Relaxed structures: InGaSe2

Biaxial strain was applied to InGaSe2 in the (0001) plane. Positive strain is tensile. Indices refer to the conventional cell of the ordered crystal (P-6m2). The atoms and the rest of the lattice relaxed, so that the only stress is the imposed one.

InGaSe2 (P-6m2), -1.6% biaxial strain in the (0001) plane, relaxed in r2SCAN+D3(BJ) (VASP):
{"group": "P-6m2", "cell": {"a": 3.819, "c": 16.701}, "sites": [["Ga", "2g", 0, 0, 0.4272], ["In", "2i", "2/3", "1/3", 0.0831], ["Se", "2g", 0, 0, 0.1656], ["Se", "2i", "2/3", "1/3", 0.3597]]}

InGaSe2 (P-6m2), -1.6% biaxial strain in the (0001) plane, relaxed in PBE+D3(BJ) (VASP):
{"group": "P-6m2", "cell": {"a": 3.834, "c": 16.539}, "sites": [["Ga", "2g", 0, 0, 0.426], ["In", "2i", "2/3", "1/3", 0.0841], ["Se", "2g", 0, 0, 0.1687], ["Se", "2i", "2/3", "1/3", 0.3564]]}

InGaSe2 (P-6m2), -0.8% biaxial strain in the (0001) plane, relaxed in r2SCAN+D3(BJ) (VASP):
{"group": "P-6m2", "cell": {"a": 3.85, "c": 16.631}, "sites": [["Ga", "2g", 0, 0, 0.4268], ["In", "2i", "2/3", "1/3", 0.0835], ["Se", "2g", 0, 0, 0.1653], ["Se", "2i", "2/3", "1/3", 0.3599]]}

InGaSe2 (P-6m2), -0.8% biaxial strain in the (0001) plane, relaxed in PBE+D3(BJ) (VASP):
{"group": "P-6m2", "cell": {"a": 3.865, "c": 16.466}, "sites": [["Ga", "2g", 0, 0, 0.4256], ["In", "2i", "2/3", "1/3", 0.0845], ["Se", "2g", 0, 0, 0.1684], ["Se", "2i", "2/3", "1/3", 0.3566]]}

InGaSe2 (P-6m2), +0.8% biaxial strain in the (0001) plane, relaxed in r2SCAN+D3(BJ) (VASP):
{"group": "P-6m2", "cell": {"a": 3.912, "c": 16.496}, "sites": [["Ga", "2g", 0, 0, 0.4262], ["In", "2i", "2/3", "1/3", 0.0843], ["Se", "2g", 0, 0, 0.1647], ["Se", "2i", "2/3", "1/3", 0.3605]]}

InGaSe2 (P-6m2), +0.8% biaxial strain in the (0001) plane, relaxed in PBE+D3(BJ) (VASP):
{"group": "P-6m2", "cell": {"a": 3.927, "c": 16.313}, "sites": [["Ga", "2g", 0, 0, 0.4248], ["In", "2i", "2/3", "1/3", 0.0854], ["Se", "2g", 0, 0, 0.168], ["Se", "2i", "2/3", "1/3", 0.357]]}

InGaSe2 (P-6m2), +1.6% biaxial strain in the (0001) plane, relaxed in r2SCAN+D3(BJ) (VASP):
{"group": "P-6m2", "cell": {"a": 3.943, "c": 16.397}, "sites": [["Ga", "2g", 0, 0, 0.4257], ["In", "2i", "2/3", "1/3", 0.0848], ["Se", "2g", 0, 0, 0.1646], ["Se", "2i", "2/3", "1/3", 0.3605]]}

InGaSe2 (P-6m2), +1.6% biaxial strain in the (0001) plane, relaxed in PBE+D3(BJ) (VASP):
{"group": "P-6m2", "cell": {"a": 3.958, "c": 16.24}, "sites": [["Ga", "2g", 0, 0, 0.4244], ["In", "2i", "2/3", "1/3", 0.0859], ["Se", "2g", 0, 0, 0.1678], ["Se", "2i", "2/3", "1/3", 0.3572]]}

InGaSe2 (P-6m2), +1.6% biaxial strain in the (0001) plane, other dimensions held, relaxed in r2SCAN+D3(BJ) (VASP):
{"group": "P-6m2", "cell": {"a": 3.943, "c": 16.567}, "sites": [["Ga", "2g", 0, 0, 0.4264], ["In", "2i", "2/3", "1/3", 0.0841], ["Se", "2g", 0, 0, 0.1633], ["Se", "2i", "2/3", "1/3", 0.3617]]}

InGaSe2 (P-6m2), +1.6% biaxial strain in the (0001) plane, other dimensions held, relaxed in PBE+D3(BJ) (VASP):
{"group": "P-6m2", "cell": {"a": 3.958, "c": 16.392}, "sites": [["Ga", "2g", 0, 0, 0.425], ["In", "2i", "2/3", "1/3", 0.0852], ["Se", "2g", 0, 0, 0.1666], ["Se", "2i", "2/3", "1/3", 0.3582]]}
